Crystal record: Mo2CuGa (Pmmm)

Mo2CuGa was built from V2CuGa (Pmmm) by replacing V by Mo.

How was it computed?
The DFT code relaxed the cell in r2SCAN, with the DFT code's soft PAW datasets, plane waves to 500 eV, Gaussian smearing of 0.1 eV. A copy was also relaxed with the hybrid HSE06.

Computing times, on virtual CPUs of a shared AMD EPYC server
Method | k-points | One run
r2SCAN | 15×10×8 | 56 s on 1 CPU
HSE06 | 12×8×7 | 42 s on 4 CPUs
One run is the wall time to compute the 4-atom cell from scratch, at fixed geometry with those k-points, plus any analysis of its bands, orbitals and charges, which differs between methods.

A machine-learned potential finds that this structure, once disturbed, distorts and gains at least 13 meV per atom. r2SCAN: This metal's phonons change too much with the k-mesh or smearing to give. The plasma energy is the unscreened one, from the bands' slopes on the Fermi surface, which was sampled on a fine grid of its own, and not on the k-mesh. It is not the plasmon's energy, which is shifted by transitions between bands. Among metals that have been measured, Drude fits to optical data mostly come within 10% of such values for simple and noble metals. They are up to about 40% lower for transition metals and their compounds, and lower still for strongly correlated ones. The mean over directions is a root mean square. The product ρλ of resistivity and mean free path follows from the Fermi surface alone, which was sampled on a fine grid of its own, and not on the k-mesh. It assumes one mean free path λ for all electrons, and gives neither ρ nor λ by itself. The smaller it is, the less resistivity a thin film's or wire's surfaces add. As a guide to real films it is rough: among metals that have been measured, fits to resistivity against thickness match it for some, and are larger for most, at times tenfold. The mean over directions is a harmonic one. HSE06 tends to make a metal's bands too wide and its moments too large, so a GGA is often nearer to measurement.

Where are the atoms?
data_Mo2CuGa
_symmetry_space_group_name_H-M 'Pmmm'
_symmetry_Int_Tables_number 47
_cell_length_a 2.659
_cell_length_b 4.123
_cell_length_c 5.226
_cell_angle_alpha 90
_cell_angle_beta 90
_cell_angle_gamma 90
loop_
_atom_site_label
_atom_site_fract_x
_atom_site_fract_y
_atom_site_fract_z
Mo1 0 0 0.2487
Cu1 0.5 0.5 0
Ga1 0.5 0.5 0.5

What does the calculation predict?
Formation energy (eV/atom): r2SCAN gives 0.095, HSE06 gives 0.119
Volume per atom (Å³): r2SCAN gives 14.32, HSE06 gives 14.30
Drude plasma energy (mean over directions), in eV: r2SCAN gives 6.08
Resistivity times mean free path, ρλ (mean over directions), in 10⁻¹⁶ Ω m²: r2SCAN gives 9.18

It has no band gap in r2SCAN, and the states at the Fermi level are mainly Mo d. It has none in HSE06 either.

What is known of its stability?
At 0 K, PBEsol in a DFT program finds a vibration that is very soft or unstable. In r2SCAN it is unstable against its elements.